Crystal record: GdTlIn8Se6 (I4/m)

The starting structure is that of CeTl9Te6 (I4/m), with Ce replaced by Gd, the Tl on one of its sites replaced by In, and Te replaced by Se.

Method
VASP relaxed the atoms and the lattice in PBE+U, with PBE PAW potentials (Se, In_d, Gd, Tl_d), a 520 eV cutoff, Gaussian smearing of 0.05 eV, U = 6 eV on Gd f and 4×4×4 k-points along the computed cell's own vectors. The spins are collinear and spin–orbit coupling is left out, so no moment has an orbital part. An atom's moment is the part within a sphere round it, so the atoms' moments needn't add up to the cell's.

Computing times, on virtual CPUs of a shared server
Method | k-points | Work | Runs | Total CPU time
PBE+U (VASP) | 4×4×4 | 1 cell of 16 atoms, relaxed | 2 | 1.7 h
A total includes any relaxation, mostly from another method's geometry, and further runs for band edges, spin states, other properties or references, whose cells and meshes can differ.

The PBE+U formation energy is against the pure elements, each relaxed by the same method. It includes the fitted corrections of Wang et al. (2021) that the Materials Project uses: −0.472 eV for each Se. In a test on known compounds, such values lay typically 0.05 eV per atom from measured enthalpies, and over 0.18 in one case of ten. It doesn't show whether the crystal is stable against other compounds.

Results
Net spin moment of the 16-atom cell: PBE+U gives 7.01 μB
Formation energy: PBE+U gives −0.705 eV/atom
Volume: PBE+U gives 29.62 Å³ per atom

In PBE+U the state given has parallel spins, and no gap or one of under 0.1 eV. Its spins started with sizes of 7 μB on Gd. The crystal was relaxed from a start with parallel spins. No other order was tried, so the true one is left open. The relaxation kept the symmetry of the atoms and their starting spins. Any distortions of under 0.02 Å were then averaged out.

Structure
The crystal is tetragonal, I4/m (No. 87), with a = 8.709 Å, c = 12.496 Å. These and the sites are of the conventional cell, and the computed one has 16 atoms.

Element | Site | Position | Spin moment in PBE+U (μB)
Se | 4e | 0, 0, 0.2308 | −0.01
Se | 8h | 0.3061, 0.1424, 0 | −0.01
In | 16i | 0.1157, 0.3200, 0.1655 | 0.00
Gd | 2a | 0, 0, 0 | 6.87
Tl | 2b | 0, 0, 1/2 | 0.00